Relaxed structures: ZrAgGe2

In ZrAgGe2, a fraction x of the Ge atoms was replaced by Si. Every composition used one cell of 16 atoms with 8 of these sites, and the atoms and the lattice relaxed.

Zr4Ag4Si3Ge5 (I4mm), relaxed in PBEsol (VASP):
{"group": "I4mm", "cell": {"a": 5.407, "c": 18.825}, "sites": [["Ag", "8c", 0.2493, 0.2493, 0.249], ["Ge", "2a", 0, 0, 0.8516], ["Ge", "8c", 0.2495, 0.2495, 0.5004], ["Si", "2a", 0, 0, 0.3475], ["Si", "4b", 0, 0.5, 0.1513], ["Zr", "2a", 0, 0, 0.1142], ["Zr", "2a", 0, 0, 0.6143], ["Zr", "4b", 0, 0.5, 0.3862]]}

Zr4Ag4Si5Ge3 (I-42m), relaxed in PBEsol (VASP):
{"group": "I-42m", "cell": {"a": 5.38, "c": 18.737}, "sites": [["Ag", "4d", 0, 0.5, 0.25], ["Ag", "4e", 0, 0, 0.2504], ["Ge", "2b", 0, 0, 0.5], ["Ge", "4c", 0, 0.5, 0], ["Si", "2a", 0, 0, 0], ["Si", "8i", 0.2495, 0.2495, 0.349], ["Zr", "8i", 0.2478, 0.2478, 0.1137]]}

Zr2Ag2Si3Ge (P-4m2), relaxed in r2SCAN (VASP):
{"group": "P-4m2", "cell": {"a": 3.809, "c": 9.53}, "sites": [["Ag", "1a", 0, 0, 0], ["Ag", "1b", 0.5, 0.5, 0], ["Ge", "1c", 0.5, 0.5, 0.5], ["Si", "1d", 0, 0, 0.5], ["Si", "2g", 0, 0.5, 0.8027], ["Zr", "2g", 0, 0.5, 0.2751]]}

Zr2Ag2Si3Ge (P-4m2), relaxed in PBEsol (VASP):
{"group": "P-4m2", "cell": {"a": 3.793, "c": 9.351}, "sites": [["Ag", "1a", 0, 0, 0], ["Ag", "1b", 0.5, 0.5, 0], ["Ge", "1c", 0.5, 0.5, 0.5], ["Si", "1d", 0, 0, 0.5], ["Si", "2g", 0, 0.5, 0.8007], ["Zr", "2g", 0, 0.5, 0.2738]]}
